Computed properties of V2STe3 (P-3m1)

V2STe3 was built from Mo2STe3 (P-3m1; itself made from MoTe2 by substitution) by replacing Mo by V.

Method
Structure relaxed by r2SCAN+rVV10 in a DFT program. Also run on that structure: the hybrid HSE06. Relaxed separately: rVV10.

Computing times, on virtual CPUs of a shared AMD EPYC server
Method | k-points | One run
r2SCAN+rVV10 | 10×10×1 | 50 s on 2 CPUs
rVV10 | 10×10×1 | 61 s on 1 CPU
r2SCAN | 10×10×1 | 64 s on 1 CPU
HSE06 | 10×10×1 | 2 min on 12 CPUs
PBEsol+DMFT (w2dynamics) | 12×12×1 | not given
One run is the wall time to compute the 12-atom cell from scratch, at fixed geometry with those k-points, plus any analysis of its bands, orbitals and charges, which differs between methods. DMFT's k-points and times are for primitive cells, which can have fewer atoms, and one run covers its bands and all the iterations of its loop.

r2SCAN+rVV10 tends to overstate a metal's moments. The formation energy's elemental references include the S8 molecule. HSE06 tends to make a metal's bands too wide and its moments too large, so a GGA is often nearer to measurement. Bulk V2STe3 was computed with parallel spins. At its relaxed geometry under rVV10, the lower of two antiparallel starts ends within 15 meV per magnetic atom, so the true order is left open.

Structure
{"space_group": "P-3m1 (No. 164)", "abc_angstrom": [3.504, 3.504, 27.034], "angles": [90, 90, 120], "sites": [["S", "2d", 0.3333, 0.6667, 0.0567], ["V", "2d", 0.6667, 0.3333, 0.1038], ["V", "2d", 0.3333, 0.6667, 0.369], ["Te", "2d", 0.3333, 0.6667, 0.1721], ["Te", "2d", 0.6667, 0.3333, 0.4342], ["Te", "2d", 0.6667, 0.3333, 0.3039]]}

Properties
Property | r2SCAN+rVV10 | HSE06 | rVV10
Formation energy (eV/atom) | −0.556 | n/a | −0.395
Spin moment per atom (μB) | 0.33 | 0.35 | 0.26
Volume per atom (Å³) | 23.96 | n/a | 24.34
Bulk modulus (GPa) | n/a | n/a | 36

It has no band gap in r2SCAN+rVV10, and the states at the Fermi level are mainly V d. It has none in HSE06 either. Dynamical mean-field theory (PBEsol+DMFT in w2dynamics; U = 4.9 eV and J = 0.64 eV on V d; a static U of 3 eV on S p and 2 eV on Te p) describes the paramagnet at 600 K. Such results depend on U and J, and some true Mott insulators stay metals. The paramagnet is a metal whose quasiparticles are damped, so its mass enhancement is rough. It has a mass enhancement of 1.7 and unscreened d moments of up to 0.8 μB.

Stability
At 0 K, r2SCAN+rVV10 finds no imaginary vibration at the zone centre.